Relaxed structures: NaNbSeS

A uniaxial stress strained NaNbSeS along [0001]. Positive strain is tensile. Indices refer to the conventional cell of the ordered crystal (P-6m2). The atoms and the rest of the lattice relaxed, so that the only stress is the imposed one.

NaNbSeS (P-6m2), -0.75% uniaxial strain along [0001], relaxed in LDA (GPAW):
{"group": "P-6m2", "cell": {"a": 3.414, "c": 14.248}, "sites": [["Na", "2g", 0, 0, 0.2408], ["Nb", "1a", 0, 0, 0], ["Nb", "1b", 0, 0, 0.5], ["S", "2h", "1/3", "2/3", 0.106], ["Se", "2i", "2/3", "1/3", 0.3847]]}

NaNbSeS (P-6m2), -1.5% uniaxial strain along [0001], relaxed in LDA (GPAW):
{"group": "P-6m2", "cell": {"a": 3.419, "c": 14.14}, "sites": [["Na", "2g", 0, 0, 0.2409], ["Nb", "1a", 0, 0, 0], ["Nb", "1b", 0, 0, 0.5], ["S", "2h", "1/3", "2/3", 0.1065], ["Se", "2i", "2/3", "1/3", 0.3842]]}

NaNbSeS (P-6m2), -2.25% uniaxial strain along [0001], relaxed in LDA (GPAW):
{"group": "P-6m2", "cell": {"a": 3.425, "c": 14.032}, "sites": [["Na", "2g", 0, 0, 0.241], ["Nb", "1a", 0, 0, 0], ["Nb", "1b", 0, 0, 0.5], ["S", "2h", "1/3", "2/3", 0.107], ["Se", "2i", "2/3", "1/3", 0.3837]]}

NaNbSeS (P-6m2), -2.25% uniaxial strain along [0001], other dimensions held, relaxed in LDA (GPAW):
{"group": "P-6m2", "cell": {"a": 3.409, "c": 14.032}, "sites": [["Na", "2g", 0, 0, 0.241], ["Nb", "1a", 0, 0, 0], ["Nb", "1b", 0, 0, 0.5], ["S", "2h", "1/3", "2/3", 0.1072], ["Se", "2i", "2/3", "1/3", 0.3834]]}
